Relaxed structures: VFeCoAl

Films of VFeCoAl with (110) faces were cut to different thicknesses. Each has the bulk's composition, and bare surfaces. The in-plane lattice was held at the bulk's, and all atoms relaxed.

VFeCoAl (F-43m), spin-polarized, relaxed in PBEsol (GPAW):
{"group": "F-43m", "cell": {"a": 5.678}, "sites": [["Al", "4a", 0, 0, 0], ["Co", "4c", 0.25, 0.25, 0.25], ["Fe", "4d", 0.25, 0.25, 0.75], ["V", "4b", 0, 0, 0.5]]}

The (110) surface of VFeCoAl (F-43m), 4.0 Å film, spin-polarized, relaxed in PBEsol (GPAW):
8
Lattice="5.6778 0 0 0 4.0148 0 0 0 15.0074" pbc="T T F"
Al 2.851 2.007 6.279
Fe 1.428 0 6.609
Co 4.273 0 6.612
V 5.642 2.007 6.693
V 2.803 0 8.314
Co 1.434 2.007 8.395
Fe 4.267 2.007 8.398
Al 0.013 0 8.729

The (110) surface of VFeCoAl (F-43m), 6.0 Å film, spin-polarized, relaxed in PBEsol (GPAW):
12
Lattice="5.6778 0 0 0 4.0148 0 0 0 17.0149" pbc="T T F"
Al 2.853 2.007 6.299
Fe 1.432 0 6.598
Co 4.237 0 6.626
V 0.004 2.007 6.575
V 2.836 0 8.507
Al 5.677 0 8.507
Co 1.428 2.007 8.507
Fe 4.235 2.007 8.507
Fe 1.432 0 10.417
Co 4.237 0 10.389
V 0.004 2.007 10.44
Al 2.853 2.007 10.716

The (110) surface of VFeCoAl (F-43m), 8.0 Å film, spin-polarized, relaxed in PBEsol (GPAW):
16
Lattice="5.6778 0 0 0 4.0148 0 0 0 19.0223" pbc="T T F"
Al 2.851 2.007 6.293
Fe 1.437 0 6.622
Co 4.26 0 6.631
V 5.667 2.007 6.581
V 2.832 0 8.433
Al 5.677 0 8.548
Co 1.419 2.007 8.494
Fe 4.245 2.007 8.478
Fe 1.407 0 10.544
Co 4.258 0 10.528
Al 2.838 2.007 10.474
V 5.671 2.007 10.589
V 2.828 0 12.441
Co 1.421 2.007 12.391
Fe 4.276 2.007 12.401
Al 0.012 0 12.73
